Trigonal Ti2VNi3 from first principles

This crystal was built from Zr2VNi3 (R-3m) by replacing Zr by Ti.

VASP relaxed the cell in r2SCAN, with PBE PAW potentials (Ti_sv, V_sv, Ni), a 500 eV cutoff, Gaussian smearing of 0.1 eV. That geometry also served for the hybrid HSE06 (VASP) and RPA@r2SCAN (VASP). A copy was also relaxed with the machine-learned potential PET-OMat-S.

Computing times, on virtual CPUs of a shared Intel Xeon server
Method | k-points | One run
r2SCAN (VASP) | 9×9×9 | not given
r2SCAN (GPAW) | 9×9×9 | 3 min on 8 CPUs
MVS (VASP) | 9×9×9 | not given
r2SCAN+rVV10 (VASP) | 9×9×9 | not given
HSE06 (VASP) | 8×8×8 | not given
RPA@r2SCAN (VASP) | n/a | not given
PET-OMat-S | n/a | under 1 s on 1 CPU
One run is the wall time to compute the 6-atom cell from scratch, at fixed geometry with those k-points, plus any analysis of its bands, orbitals and charges, which differs between methods. HSE06 (VASP) takes its exact exchange from every second k-point along each axis. The RPA's time for a cell covers about twenty starts of its program, on the primitive cell and several k-meshes, which count as one run.

The properties listed below are for a state with no moment on Ni. The RPA's numerical error is about 5 meV per atom in a crystal with a clear gap and 15 in one without, or at times three times that, so it doesn't resolve smaller differences. Its formation energies count from magnetic elements whose own energies can be 0.1 to 0.2 eV per atom off. HSE06 tends to make a metal's bands too wide and its moments too large, so a GGA is often nearer to measurement. The density of states is a broadened average over interpolated bands, and can be 20% or more from the value at the Fermi level itself.

data_Ti2VNi3
_symmetry_space_group_name_H-M 'R-3m'
_symmetry_Int_Tables_number 166
_cell_length_a 4.823
_cell_length_b 4.823
_cell_length_c 11.515
_cell_angle_alpha 90
_cell_angle_beta 90
_cell_angle_gamma 120
loop_
_atom_site_label
_atom_site_fract_x
_atom_site_fract_y
_atom_site_fract_z
V1 0 0 0
Ni1 0 0.5 0.5
Ti1 0 0 0.3708

Property | Method and value
Formation energy (eV/atom) | r2SCAN gives −0.279, RPA@r2SCAN gives −0.256, PET-OMat-S gives −0.300
Volume per atom (Å³) | r2SCAN gives 12.89, PET-OMat-S gives 13.15
Bulk modulus (GPa) | PET-OMat-S gives 164
Density of states at E_F (states/eV per atom) | r2SCAN gives 1.27, HSE06 gives 0.82

It has no band gap in r2SCAN, and the states at the Fermi level are mainly Ti d and Ni d. It has none in HSE06 either.

At 0 K, PET-OMat-S finds no imaginary vibration in a supercell of 48 atoms.